Relaxed structures: MoRu4Al3

In MoRu4Al3, every Mo atom was replaced by Ti, Ta or W. Each began in the structure of MoRu4Al3, and the atoms and the lattice relaxed within its symmetry.

MoRu4Al3 (P4/mmm), relaxed in SCAN (VASP):
{"group": "P4/mmm", "cell": {"a": 4.237, "c": 6.005}, "sites": [["Al", "1b", 0, 0, 0.5], ["Al", "1c", 0.5, 0.5, 0], ["Al", "1d", 0.5, 0.5, 0.5], ["Mo", "1a", 0, 0, 0], ["Ru", "4i", 0, 0.5, 0.2511]]}

MoRu4Al3 (P4/mmm), relaxed in MS0 (VASP):
{"group": "P4/mmm", "cell": {"a": 4.25, "c": 6.019}, "sites": [["Al", "1b", 0, 0, 0.5], ["Al", "1c", 0.5, 0.5, 0], ["Al", "1d", 0.5, 0.5, 0.5], ["Mo", "1a", 0, 0, 0], ["Ru", "4i", 0, 0.5, 0.2515]]}

TiRu4Al3 (P4/mmm), relaxed in PBEsol (our DFT code):
{"group": "P4/mmm", "cell": {"a": 4.233, "c": 5.991}, "sites": [["Al", "1b", 0, 0, 0.5], ["Al", "1c", 0.5, 0.5, 0], ["Al", "1d", 0.5, 0.5, 0.5], ["Ru", "4i", 0, 0.5, 0.2538], ["Ti", "1a", 0, 0, 0]]}

TiRu4Al3 (P4/mmm), relaxed in SCAN (VASP):
{"group": "P4/mmm", "cell": {"a": 4.229, "c": 5.987}, "sites": [["Al", "1b", 0, 0, 0.5], ["Al", "1c", 0.5, 0.5, 0], ["Al", "1d", 0.5, 0.5, 0.5], ["Ru", "4i", 0, 0.5, 0.2534], ["Ti", "1a", 0, 0, 0]]}

TiRu4Al3 (P4/mmm), relaxed in MS0 (VASP):
{"group": "P4/mmm", "cell": {"a": 4.242, "c": 6.01}, "sites": [["Al", "1b", 0, 0, 0.5], ["Al", "1c", 0.5, 0.5, 0], ["Al", "1d", 0.5, 0.5, 0.5], ["Ru", "4i", 0, 0.5, 0.2547], ["Ti", "1a", 0, 0, 0]]}

TaRu4Al3 (P4/mmm), relaxed in SCAN (VASP):
{"group": "P4/mmm", "cell": {"a": 4.266, "c": 6.025}, "sites": [["Al", "1b", 0, 0, 0.5], ["Al", "1c", 0.5, 0.5, 0], ["Al", "1d", 0.5, 0.5, 0.5], ["Ru", "4i", 0, 0.5, 0.2551], ["Ta", "1a", 0, 0, 0]]}

TaRu4Al3 (P4/mmm), relaxed in MS0 (VASP):
{"group": "P4/mmm", "cell": {"a": 4.277, "c": 6.037}, "sites": [["Al", "1b", 0, 0, 0.5], ["Al", "1c", 0.5, 0.5, 0], ["Al", "1d", 0.5, 0.5, 0.5], ["Ru", "4i", 0, 0.5, 0.2556], ["Ta", "1a", 0, 0, 0]]}
